Orthorhombic CsAuCuTe2 from first principles

CsAuCuTe2 was modelled from CsAuZnTe2 (Cmme) by replacing Zn by Cu.

The geometry is from r2SCAN (our DFT code, 500 eV cutoff) under symmetry constraints. Values from the hybrid HSE06 (our DFT code), PBEsol (our DFT code) and the machine-learned potential MACE-MPA-0 follow a separate relaxation.

Computing times, on virtual CPUs of a shared AMD EPYC server
Method | k-points | One run
r2SCAN (our DFT code) | 5×5×4 | 89 s on 1 CPU
PBEsol (our DFT code) | 5×5×4 | 64 s on 1 CPU
mTASK (VASP) | 5×5×4 | not given
HSE06 (our DFT code) | 5×5×4 | 61 s on 8 CPUs
MACE-MPA-0 | n/a | under 1 s on 1 CPU
One run is the wall time to compute the 10-atom cell from scratch, at fixed geometry with those k-points, plus any analysis of its bands, orbitals and charges, which differs between methods.

The cell's proportions changed by 23% as it relaxed. HSE06 tends to make a metal's bands too wide and its moments too large, so a GGA is often nearer to measurement. The density of states is a broadened average over interpolated bands, and can be 20% or more from the value at the Fermi level itself.

data_CsAuCuTe2
_symmetry_space_group_name_H-M 'Cmme'
_symmetry_Int_Tables_number 67
_cell_length_a 6.845
_cell_length_b 12.712
_cell_length_c 7.625
_cell_angle_alpha 90
_cell_angle_beta 90
_cell_angle_gamma 90
loop_
_atom_site_label
_atom_site_fract_x
_atom_site_fract_y
_atom_site_fract_z
Cu1 0.25 0 0
Te1 0 0.5949 0.1987
Cs1 0 0.25 0.2563
Au1 0 0 0.5

Property | Method and value
Formation energy (eV/atom) | r2SCAN gives −0.494, HSE06 gives −0.480, PBEsol gives −0.362, MACE-MPA-0 gives −0.447
Volume per atom (Å³) | r2SCAN gives 33.17, HSE06 gives 34.04, PBEsol gives 31.24, MACE-MPA-0 gives 35.20
Bulk modulus (GPa) | HSE06 gives 10, MACE-MPA-0 gives 14
Density of states at E_F (states/eV per atom) | r2SCAN gives 0.45, HSE06 gives 0.26, PBEsol gives 0.40
Shear modulus (GPa) | HSE06 gives 7, MACE-MPA-0 gives 7
Debye temperature from elasticity (K) | HSE06 gives 107, MACE-MPA-0 gives 109

It has no band gap in r2SCAN, and the states at the Fermi level are mainly Te p and Cu d. It has none in HSE06 either.

At 0 K, r2SCAN finds no imaginary vibration at the zone centre, though PBEsol finds almost no stiffness against one strain.